Relaxed structures: B5NP4

One point defect at a time was put into B5NP4: B vacancy (site 1 of 5); B vacancy (site 3 of 5); P vacancy (site 1 of 4). The perfect cell has 30 atoms. Its lattice was held, and the atoms relaxed.

A neutral B vacancy (site 1 of 5) in B5NP4 (Cm), 30-atom cell, spin-polarized, relaxed in PBEsol (VASP):
29
Lattice="-5.0997 -4.6289 0.0045 -5.0997 4.6289 0.0045 3.7147 0 -6.566" pbc="T T T"
P -0.948 -3.15 -5.515
P -0.868 0 -5.538
P -0.948 3.15 -5.515
B -4.122 -1.468 -5.035
B 1.063 0 -5.018
B -4.122 1.468 -5.035
N -3.699 -3.116 -4.232
N -3.715 0 -4.238
N -3.699 3.116 -4.232
B -2.141 -3.097 -3.972
B -2.116 0 -3.981
B -2.141 3.097 -3.972
P -1.423 -1.551 -3.011
P -6.57 0 -2.962
P -1.423 1.551 -3.011
B -4.522 -3.108 -2.887
B -4.542 0 -2.854
B -4.522 3.108 -2.887
P -4.13 -1.548 -1.746
P 0.833 0 -1.728
P -4.13 1.548 -1.746
B -2.243 -1.53 -1.252
B -2.243 1.53 -1.252
B -7.468 0 -1.231
P -6.949 -1.533 -0.217
P -1.693 0 -0.213
P -6.949 1.533 -0.217
B -5.034 -1.578 -0.033
B -5.034 1.578 -0.033

A neutral B vacancy (site 3 of 5) in B5NP4 (Cm), 30-atom cell, relaxed in PBEsol (VASP):
29
Lattice="-5.0997 -4.6289 0.0045 -5.0997 4.6289 0.0045 3.7147 0 -6.566" pbc="T T T"
P -0.804 -3.086 -5.612
P -0.913 0.007 -5.516
P -0.913 3.079 -5.516
B -4.064 -1.608 -4.957
B 1.035 0.065 -4.962
N -3.678 -3.086 -4.231
N -3.651 -0.387 -4.124
N -3.651 3.473 -4.124
B -2.078 -3.086 -3.976
B -2.178 -0.065 -3.994
B -2.178 3.151 -3.994
P -1.382 -1.559 -3.001
P -6.482 0.016 -2.997
P -1.503 1.543 -3.044
B -4.56 -3.086 -2.889
B -4.514 -0.037 -2.916
B -4.514 3.123 -2.916
P -4.153 1.543 -1.779
P -4.172 -1.544 -1.736
P 0.928 0.001 -1.74
B -2.305 -1.534 -1.282
B -7.405 -0.009 -1.277
B -2.289 1.543 -1.27
P -6.943 -1.558 -0.206
P -1.843 0.015 -0.211
P -7.068 1.543 -0.235
B -5.021 -1.543 -0.025
B -10.121 0 -0.02
B -5.116 1.543 -0.014

A neutral P vacancy (site 1 of 4) in B5NP4 (Cm), 30-atom cell, spin-polarized, relaxed in PBEsol (VASP):
29
Lattice="-5.0997 -4.6289 0.0045 -5.0997 4.6289 0.0045 3.7147 0 -6.566" pbc="T T T"
B -6.383 0.016 -6.55
P -0.918 -3.008 -5.486
P -0.932 -0.02 -5.529
P -0.871 3.078 -5.509
B -4.157 2.132 -5.261
B 1.015 0.082 -5.006
B -4.058 -1.658 -4.939
N -3.704 3.248 -4.279
N -3.709 -3.13 -4.205
N -3.599 -0.466 -4.069
B -2.263 0.062 -4.105
B -2.16 -3.227 -4.017
B -2.11 3.104 -3.982
P -6.508 0.01 -2.954
P -1.487 1.485 -3.018
B -4.577 -3.118 -2.86
B -4.51 -0.107 -2.867
B -4.353 3.09 -2.871
P -4.15 1.508 -1.823
P -4.178 -1.596 -1.701
P 0.917 -0.013 -1.749
B -2.295 1.53 -1.277
B -7.415 0.005 -1.223
B -2.4 -1.544 -1.083
P -7.005 -1.561 -0.209
P -1.821 0.018 -0.217
P -6.891 1.559 -0.233
B -5.004 1.551 -0.052
B -5.113 -1.542 -0.031
